Relaxed structures: CaPb2Br6

In CaPb2Br6, a fraction x of the Br atoms was replaced by Cl. Every composition used one cell of 9 atoms with 6 of these sites, and the atoms and the lattice relaxed.

CaPb2Br6 (C2/m), relaxed in vdW-DF-C09 (SIESTA):
{"group": "C2/m", "cell": {"a": 17.186, "b": 4.247, "c": 7.791, "beta": 90.46}, "sites": [["Br", "4i", 0.0113, 0.5, 0.2513], ["Br", "4i", 0.1502, 0, 0.5331], ["Br", "4i", 0.1646, 0, 0.9924], ["Ca", "2a", 0, 0, 0], ["Pb", "4i", 0.1876, 0.5, 0.2774]]}

CaPb2Br5Cl (Cm), relaxed in rVV10 (our DFT code):
{"group": "Cm", "cell": {"a": 17.15, "b": 4.394, "c": 7.851, "beta": 91.47}, "sites": [["Br", "2a", 0.0086, 0.5, 0.7589], ["Br", "2a", 0.1506, 0, 0.4684], ["Br", "2a", 0.3366, 0.5, 0.9935], ["Br", "2a", 0.3468, 0.5, 0.5272], ["Br", "2a", 0.491, 0, 0.254], ["Ca", "2a", 0.006, 0, 0.009], ["Cl", "2a", 0.1637, 0, 0.9914], ["Pb", "2a", 0.1844, 0.5, 0.7244], ["Pb", "2a", 0.3123, 0, 0.2732]]}

CaPb2Br2Cl4 (Cm), relaxed in rVV10 (our DFT code):
{"group": "Cm", "cell": {"a": 17.077, "b": 4.287, "c": 7.674, "beta": 90.71}, "sites": [["Br", "2a", 0.1599, 0, 0.0178], ["Br", "2a", 0.355, 0.5, 0.54], ["Ca", "2a", 0.4916, 0.5, 0.9801], ["Cl", "2a", 0.0152, 0.5, 0.753], ["Cl", "2a", 0.1606, 0, 0.484], ["Cl", "2a", 0.3333, 0.5, 0.0033], ["Cl", "2a", 0.4825, 0, 0.2145], ["Pb", "2a", 0.1862, 0.5, 0.7279], ["Pb", "2a", 0.3157, 0, 0.2794]]}

CaPb2Br2Cl4 (Cm), relaxed in vdW-DF-C09 (SIESTA):
{"group": "Cm", "cell": {"a": 16.677, "b": 4.173, "c": 7.503, "beta": 90.56}, "sites": [["Br", "2a", 0.1613, 0, 0.0166], ["Br", "2a", 0.3584, 0.5, 0.5461], ["Ca", "2a", 0.4919, 0.5, 0.9821], ["Cl", "2a", 0.0147, 0.5, 0.7482], ["Cl", "2a", 0.1553, 0, 0.4749], ["Cl", "2a", 0.3316, 0.5, 0.0037], ["Cl", "2a", 0.4848, 0, 0.2236], ["Pb", "2a", 0.1879, 0.5, 0.7236], ["Pb", "2a", 0.3141, 0, 0.2812]]}

CaPb2BrCl5 (Cm), relaxed in rVV10 (our DFT code):
{"group": "Cm", "cell": {"a": 16.583, "b": 4.331, "c": 7.512, "beta": 93.52}, "sites": [["Br", "2a", 0.0053, 0.5, 0.7498], ["Ca", "2a", 0.0023, 0, 0.0183], ["Cl", "2a", 0.1564, 0, 0.4693], ["Cl", "2a", 0.1657, 0, 0.9969], ["Cl", "2a", 0.3377, 0.5, 0.0025], ["Cl", "2a", 0.3429, 0.5, 0.5229], ["Cl", "2a", 0.4903, 0, 0.2454], ["Pb", "2a", 0.1852, 0.5, 0.7185], ["Pb", "2a", 0.3142, 0, 0.2764]]}

CaPb2Cl6 (C2/m), relaxed in rVV10 (our DFT code):
{"group": "C2/m", "cell": {"a": 16.528, "b": 4.288, "c": 7.463, "beta": 93.58}, "sites": [["Ca", "2a", 0, 0, 0], ["Cl", "4i", 0.0103, 0.5, 0.7615], ["Cl", "4i", 0.1545, 0, 0.4683], ["Cl", "4i", 0.1644, 0, 0.9983], ["Pb", "4i", 0.1841, 0.5, 0.7194]]}
